Ca2Cu3Si (R-3m)

Ca2Cu3Si was modelled from Ca2Ir3Si (R-3m) by replacing Ir by Cu.

Our DFT code relaxed the cell in r2SCAN, with our DFT code's soft PAW datasets, plane waves to 500 eV, Gaussian smearing of 0.1 eV. A copy was also relaxed with the hybrid HSE06 (our DFT code).

Computing times, on virtual CPUs of a shared AMD EPYC server
Method | k-points | One run
r2SCAN (our DFT code) | 9×9×9 | 43 s on 1 CPU
MS2 (VASP) | 9×9×9 | not given
HSE06 (our DFT code) | 7×7×7 | 43 s on 4 CPUs
HISS (our DFT code) | 7×7×7 | 40 s on 4 CPUs
One run is the wall time to compute the 6-atom cell from scratch, at fixed geometry with those k-points, plus any analysis of its bands, orbitals and charges, which differs between methods.

The plasma energy is the unscreened one, from the bands' slopes on the Fermi surface, which was sampled on a fine grid of its own, and not on the k-mesh. It is not the plasmon's energy, which is shifted by transitions between bands. Among metals that have been measured, Drude fits to optical data mostly come within 10% of such values for simple and noble metals. They are up to about 40% lower for transition metals and their compounds, and lower still for strongly correlated ones. The mean over directions is a root mean square. The resistivity is only the part that phonons cause in a perfect, ordered crystal, by the Boltzmann equation with harmonic phonons and no thermal expansion. In tests, half of 74 compounds measured 1.1 to 2 times r2SCAN's value, or 1.2 to 2.1 times PBEsol's, in part from their defects. A quarter measured more, carbides often several times as much, and a few about a third less than was computed. The mean over directions is the inverse of the mean conductivity, and is near a polycrystal's value. HSE06 tends to make a metal's bands too wide and its moments too large, so a GGA is often nearer to measurement.

The crystal is trigonal (R-3m). Its primitive cell in extended XYZ format, in Å:
6
Lattice="2.6599 1.5357 4.1504 -2.6599 1.5357 4.1504 0 -3.0714 4.1504" pbc="T T T"
Si 0 0 0
Ca 0 0 4.659
Ca 0 0 7.793
Cu 0 -1.536 2.075
Cu 1.33 0.768 2.075
Cu -1.33 0.768 2.075

Property | Method and value
Formation energy (eV/atom) | r2SCAN gives −0.209, HSE06 gives −0.167
Volume per atom (Å³) | r2SCAN gives 16.95, HSE06 gives 17.73
Resistivity from phonons at 300 K (mean over directions), in μΩ cm | r2SCAN gives 23.4
Drude plasma energy (mean over directions), in eV | r2SCAN gives 4.95

It has no band gap in r2SCAN. It has none in HSE06 or HISS either.

At 0 K, r2SCAN finds no imaginary vibration in a supercell of 48 atoms.